Cs2Sr2SbAs (P4mm)

Cs2Sr2SbAs was built from Cs2Sr2PAs (P4mm) by replacing P by Sb.

Method
We optimised the atoms and lattice with plane-wave r2SCAN in VASP, keeping the symmetry. We then ran the hybrid HSE06 (VASP) on the result.

Computing times, on virtual CPUs of a shared AMD EPYC server
Method | k-points | One run
r2SCAN (VASP) | 5×5×3 | 2.2 min on 1 CPU
mTASK (VASP) | 5×5×3 | 17 min on 1 CPU
sX-LDA (VASP) | 3×3×2 | 16 min on 2 CPUs
HSE06 (VASP) | 3×3×2 | 6.4 min on 2 CPUs
One run is the wall time to compute the 6-atom cell from scratch, at fixed geometry with those k-points, plus any analysis of its bands, orbitals and charges, which differs between methods.

Spin-orbit coupling is left out of the properties listed below, though the crystal holds Sb. For the thermal conductivity, force constants were fitted to randomly displaced supercells, with k-meshes of their own, for the phonons' Boltzmann equation with three-phonon, four-phonon and isotope scattering. The crystal is perfect, ordered and at its 0 K volume, and conduction and scattering by electrons are left out. With r2SCAN or PBEsol, half of about 90 measured crystals came within a fifth and nine in ten within a factor of 2, not counting the softest and most anharmonic, for which no value is given. Heat that tunnels between modes is added, by Wigner's formula. Where no program gave Born charges under r2SCAN, PBEsol's were used, which in eleven tests changed a value by up to 4%. Where vibrations are sensitive to thermal motion, as here, PBEsol has typically come out a sixth too low. A random alloy can conduct several times less than an ordered one, and tens of times less if its masses differ widely.

Properties
Property | Method and value
Band gap (eV) | r2SCAN gives 1.56, HSE06 gives 1.74
Formation energy (eV/atom) | r2SCAN gives −1.000
Volume per atom (Å³) | r2SCAN gives 45.03
Mean lattice thermal conductivity at 300 K (W/(m K)) | r2SCAN gives 0.729

In r2SCAN the gap is indirect; the valence edge is mainly As p; the conduction edge is mainly Sb s, As s and Cs s. mTASK in the program VASP disagrees on the band gap, giving 3.43 eV.

Stability
At 0 K, r2SCAN finds no imaginary vibration at the zone centre.

Structure
The crystal is tetragonal (P4mm). Its primitive cell in POSCAR format:
Cs2Sr2SbAs
1.0
5.5941 0 0
0 5.5941 0
0 0 8.6346
Sb As Sr Cs
1 1 2 2
Direct
0.5 0.5 0.8173
0 0 0.4414
0.5 0 0.611
0 0.5 0.611
0 0 0.0016
0.5 0.5 0.252